Relaxed structures: Sn2S3Se

Biaxial strain was applied to Sn2S3Se in the (0001) plane. Positive strain is tensile. The atoms and the rest of the lattice relaxed, so that the only stress is the imposed one.

Sn2S3Se (P3m1), -0.75% biaxial strain in the (0001) plane, relaxed in PBE+D3(BJ) (ABINIT):
{"group": "P3m1", "cell": {"a": 3.685, "c": 23.623}, "sites": [["S", "1a", 0, 0, 0.4968], ["S", "1a", 0, 0, 0.7526], ["S", "1a", 0, 0, 0.9984], ["S", "1b", "1/3", "2/3", 0.3771], ["S", "1b", "1/3", "2/3", 0.8776], ["S", "1c", "2/3", "1/3", 0.1234], ["Se", "1a", 0, 0, 0.245], ["Se", "1c", "2/3", "1/3", 0.6289], ["Sn", "1b", "1/3", "2/3", 0.0609], ["Sn", "1b", "1/3", "2/3", 0.5595], ["Sn", "1c", "2/3", "1/3", 0.3145], ["Sn", "1c", "2/3", "1/3", 0.8153]]}

Sn2S3Se (P3m1), +0.75% biaxial strain in the (0001) plane, relaxed in PBE+D3(BJ) (ABINIT):
{"group": "P3m1", "cell": {"a": 3.741, "c": 23.328}, "sites": [["S", "1a", 0, 0, 0.4966], ["S", "1a", 0, 0, 0.7528], ["S", "1a", 0, 0, 0.9984], ["S", "1b", "1/3", "2/3", 0.377], ["S", "1b", "1/3", "2/3", 0.8777], ["S", "1c", "2/3", "1/3", 0.1234], ["Se", "1a", 0, 0, 0.2449], ["Se", "1c", "2/3", "1/3", 0.6288], ["Sn", "1b", "1/3", "2/3", 0.0609], ["Sn", "1b", "1/3", "2/3", 0.5594], ["Sn", "1c", "2/3", "1/3", 0.3144], ["Sn", "1c", "2/3", "1/3", 0.8155]]}

Sn2S3Se (P3m1), +1.5% biaxial strain in the (0001) plane, relaxed in PBE+D3(BJ) (ABINIT):
{"group": "P3m1", "cell": {"a": 3.768, "c": 23.169}, "sites": [["S", "1a", 0, 0, 0.4965], ["S", "1a", 0, 0, 0.7529], ["S", "1a", 0, 0, 0.9985], ["S", "1b", "1/3", "2/3", 0.377], ["S", "1b", "1/3", "2/3", 0.8778], ["S", "1c", "2/3", "1/3", 0.1234], ["Se", "1a", 0, 0, 0.2447], ["Se", "1c", "2/3", "1/3", 0.6288], ["Sn", "1b", "1/3", "2/3", 0.061], ["Sn", "1b", "1/3", "2/3", 0.5594], ["Sn", "1c", "2/3", "1/3", 0.3144], ["Sn", "1c", "2/3", "1/3", 0.8156]]}

Sn2S3Se (P3m1), +1.5% biaxial strain in the (0001) plane, other dimensions held, relaxed in PBE+D3(BJ) (ABINIT):
{"group": "P3m1", "cell": {"a": 3.768, "c": 23.47}, "sites": [["S", "1a", 0, 0, 0.4973], ["S", "1a", 0, 0, 0.7534], ["S", "1a", 0, 0, 0.9993], ["S", "1b", "1/3", "2/3", 0.3764], ["S", "1b", "1/3", "2/3", 0.8769], ["S", "1c", "2/3", "1/3", 0.1228], ["Se", "1a", 0, 0, 0.2457], ["Se", "1c", "2/3", "1/3", 0.628], ["Sn", "1b", "1/3", "2/3", 0.061], ["Sn", "1b", "1/3", "2/3", 0.5594], ["Sn", "1c", "2/3", "1/3", 0.3145], ["Sn", "1c", "2/3", "1/3", 0.8153]]}
